In2AlB3P6 (P-6)

This crystal was derived from Ga2AlB3N6 (P-6; itself made from BN by substitution) by replacing Ga by In, then replacing N by P.

How was it computed?
rev-vdW-DF2: plane-wave DFT (VASP), gave the structure

Computing times, on virtual CPUs of a shared server
Method | k-points | One run
rev-vdW-DF2 (VASP) | 6×6×4 | 2.5 min on 4 CPUs
r2SCAN+rVV10 (VASP) | 6×6×4 | 8.3 min on 2 CPUs
One run is the wall time to compute the 12-atom cell from scratch, at fixed geometry with those k-points, plus any analysis of its bands, orbitals and charges, which differs between methods.

A machine-learned potential finds that this structure, once disturbed, distorts and gains at least 217 meV per atom. The density of states is a broadened average over interpolated bands, and can be 20% or more from the value at the Fermi level itself. The orbitals' densities at the program's own Fermi level add up to more than the rev-vdW-DF2 density of states. Two such values in three are over 10% too low, and some by half. The formation energy's elemental references include orthorhombic P.

Where are the atoms?
{"space_group": "P-6 (No. 174)", "abc_angstrom": [6.355, 6.355, 7.086], "angles": [90, 90, 120], "sites": [["B", "1f", 0.6667, 0.3333, 0.5], ["B", "1c", 0.3333, 0.6667, 0], ["B", "1d", 0.3333, 0.6667, 0.5], ["P", "3k", 0.3934, 0.0003, 0.5], ["P", "3j", 0.3134, 0.3709, 0], ["Al", "1a", 0, 0, 0], ["In", "1b", 0, 0, 0.5], ["In", "1e", 0.6667, 0.3333, 0]]}

What is known of its stability?
In rev-vdW-DF2 it is unstable against its elements.

What does the calculation predict?
Property | rev-vdW-DF2
Formation energy (eV/atom) | 0.212
Volume per atom (Å³) | 20.65
Density of states within 0.4 eV of E_F (states/eV per atom) | 0.08

It has no band gap in rev-vdW-DF2, and the states at the Fermi level are mainly P p and B p.